Crystal record: Nd2Ti2O5Se (P4/mmm)

Nd2Ti2O5Se was derived from La2Ti2O5S (P4/mmm; itself made from LaTiO3 by substitution) by replacing S by Se, then replacing La by Nd.

Method
Structure relaxed by PBEsol in the program VASP. Relaxed separately: the machine-learned potential SevenNet-l3i5.

Computing times, on virtual CPUs of a shared server
Method | k-points | One run
PBEsol (VASP) | 8×8×4 | 10 min on 16 CPUs
SevenNet-l3i5 | n/a | under 1 s on 1 CPU
One run is the wall time to compute the 10-atom cell from scratch, at fixed geometry with those k-points, plus any analysis of its bands, orbitals and charges, which differs between methods.

A machine-learned potential finds that this structure, once disturbed, distorts and gains at least 148 meV per atom. The density of states is a broadened average over interpolated bands, and can be 20% or more from the value at the Fermi level itself. PBEsol often misses the gap of magnetic compounds like this one. PBEsol: Without U the 4f levels lie too near the Fermi level. The spins were started parallel, and another order may lie lower.

Structure
The crystal is tetragonal, P4/mmm (No. 123), with a = 3.937 Å, c = 8.911 Å. Its sites are O 4i (0, 1/2, 0.208), 1c (1/2, 1/2, 0); Se 1d (1/2, 1/2, 1/2); Ti 2h (1/2, 1/2, 0.210); Nd 1a (0, 0, 0), 1b (0, 0, 1/2).

Stability
At 0 K, SevenNet-l3i5 finds it unstable, with imaginary vibration at the zone centre (down to 107i cm⁻¹).

Properties
Property | PBEsol | SevenNet-l3i5
Formation energy (eV/atom) | −2.810 | −2.726
Spin moment per atom (μB) | 0.74 | n/a
Volume per atom (Å³) | 13.82 | 14.52
Bulk modulus (GPa) | n/a | 131
Density of states at E_F (states/eV per atom) | 3.26 | n/a

It has no band gap in PBEsol, and the states at the Fermi level are mainly Nd f.